MnZnS2 (Cm)

The starting structure is that of ZnSe (F-43m), with half of the Zn replaced by Mn and Se replaced by S in one ordered arrangement.

Method
The geometry is from PBE (420 eV cutoff) under symmetry constraints. Single-point runs followed with the hybrid HSE06. Values from the machine-learned potential PET-OMat-S follow a separate relaxation.

Computing times, on virtual CPUs of a shared Intel Xeon (Granite Rapids) server
Method | k-points | One run
PBE | 4×6×4 | 2.5 min on 1 CPU
r2SCAN+rVV10 | 4×6×4 | 2.2 min on 2 CPUs
HSE06 | 2×4×2 | 5.5 min on 1 CPU
PET-OMat-S | n/a | under 1 s on 1 CPU
One run is the wall time to compute the 8-atom cell from scratch, at fixed geometry with those k-points, plus any analysis of its bands, orbitals and charges, which differs between methods.

The relaxed crystal lies within 0.1 Å of the higher symmetry R3m. In a test of crystals so near a higher symmetry, about one in twenty had stopped over 1 meV per atom short of its minimum. The formation energy's elemental references include antiferromagnetic fcc Mn and the S8 molecule. Bulk MnZnS2 was computed with one antiparallel order, which can lower its symmetry. At its relaxed geometry under PBE, the parallel order ends about 225 meV per magnetic atom higher, and no other order was tried.

Structure
The crystal is monoclinic (Cm). Its 8-atom cell in POSCAR format:
MnZnS2
1.0
6.6258 0 0.0002
0 3.8804 0
-2.2023 0 6.4042
S Mn Zn
4 2 2
Direct
0.8748 0.5 0.1224
0.875 0 0.6295
0.3748 0 0.1224
0.375 0.5 0.6295
0.0015 0.5 0.4989
0.5015 0 0.4989
0.9987 0 0.9992
0.4987 0.5 0.9992

Stability
At 0 K, PBE finds no imaginary vibration at the zone centre.

Properties
Property | Method and value
Band gap (eV) | PBE gives 1.26, HSE06 gives 3.01
Formation energy (eV/atom) | PBE gives −0.718, PET-OMat-S gives −0.683
Volume per atom (Å³) | PBE gives 20.58, PET-OMat-S gives 21.17
Bulk modulus (GPa) | PBE gives 62, PET-OMat-S gives 62
Shear modulus (GPa) | PBE gives 24, PET-OMat-S gives 23
Debye temperature from elasticity (K) | PBE gives 308, PET-OMat-S gives 307

In PBE the gap is indirect; the valence edge is mainly S p and Mn d; the conduction edge is mainly Mn d.